Relaxed structures: Ta4IrCu3Al4

In Ta4IrCu3Al4 at 10 GPa, every Cu atom was replaced by Ag, Pt or Au. Each began in the structure of Ta4IrCu3Al4, and the atoms and the lattice relaxed at 10 GPa within its symmetry.

Ta4IrAg3Al4 (Amm2), at 10 GPa, relaxed in r2SCAN (VASP):
{"group": "Amm2", "cell": {"a": 8.084, "b": 5.138, "c": 8.862}, "sites": [["Ag", "2a", 0, 0, 0.1623], ["Ag", "4e", 0.5, 0.247, 0.5861], ["Al", "4c", 0.2541, 0, 0.9966], ["Al", "4d", 0, 0.2399, 0.4075], ["Ir", "2b", 0.5, 0, 0.8306], ["Ta", "4c", 0.1887, 0, 0.672], ["Ta", "4c", 0.3129, 0, 0.3413]]}

Ta4IrAg3Al4 (Amm2), at 10 GPa, relaxed in PBEsol (VASP):
{"group": "Amm2", "cell": {"a": 8.044, "b": 5.116, "c": 8.821}, "sites": [["Ag", "2a", 0, 0, 0.1628], ["Ag", "4e", 0.5, 0.2466, 0.5856], ["Al", "4c", 0.254, 0, 0.9973], ["Al", "4d", 0, 0.2398, 0.4077], ["Ir", "2b", 0.5, 0, 0.8299], ["Ta", "4c", 0.1899, 0, 0.6722], ["Ta", "4c", 0.3137, 0, 0.341]]}

Ta4IrPt3Al4 (Amm2), at 10 GPa, relaxed in r2SCAN (VASP):
{"group": "Amm2", "cell": {"a": 7.934, "b": 5.138, "c": 8.864}, "sites": [["Al", "4c", 0.2531, 0, 0.0023], ["Al", "4d", 0, 0.2397, 0.4083], ["Ir", "2b", 0.5, 0, 0.8286], ["Pt", "2a", 0, 0, 0.1629], ["Pt", "4e", 0.5, 0.2453, 0.5827], ["Ta", "4c", 0.1933, 0, 0.6729], ["Ta", "4c", 0.3197, 0, 0.3381]]}

Ta4IrPt3Al4 (Amm2), at 10 GPa, relaxed in PBEsol (VASP):
{"group": "Amm2", "cell": {"a": 7.912, "b": 5.114, "c": 8.829}, "sites": [["Al", "4c", 0.2527, 0, 0.0024], ["Al", "4d", 0, 0.2395, 0.4085], ["Ir", "2b", 0.5, 0, 0.8286], ["Pt", "2a", 0, 0, 0.1634], ["Pt", "4e", 0.5, 0.245, 0.5827], ["Ta", "4c", 0.1941, 0, 0.6729], ["Ta", "4c", 0.3198, 0, 0.3375]]}

Ta4IrAu3Al4 (Amm2), at 10 GPa, relaxed in r2SCAN (VASP):
{"group": "Amm2", "cell": {"a": 8.013, "b": 5.219, "c": 8.886}, "sites": [["Al", "4c", 0.2542, 0, 0.9953], ["Al", "4d", 0, 0.2382, 0.408], ["Au", "2a", 0, 0, 0.1612], ["Au", "4e", 0.5, 0.2467, 0.5866], ["Ir", "2b", 0.5, 0, 0.8307], ["Ta", "4c", 0.1869, 0, 0.6718], ["Ta", "4c", 0.3135, 0, 0.3424]]}

Ta4IrAu3Al4 (Amm2), at 10 GPa, relaxed in PBEsol (VASP):
{"group": "Amm2", "cell": {"a": 7.983, "b": 5.192, "c": 8.854}, "sites": [["Al", "4c", 0.2537, 0, 0.9955], ["Al", "4d", 0, 0.2381, 0.4082], ["Au", "2a", 0, 0, 0.162], ["Au", "4e", 0.5, 0.2464, 0.5863], ["Ir", "2b", 0.5, 0, 0.8304], ["Ta", "4c", 0.188, 0, 0.6719], ["Ta", "4c", 0.3139, 0, 0.3419]]}
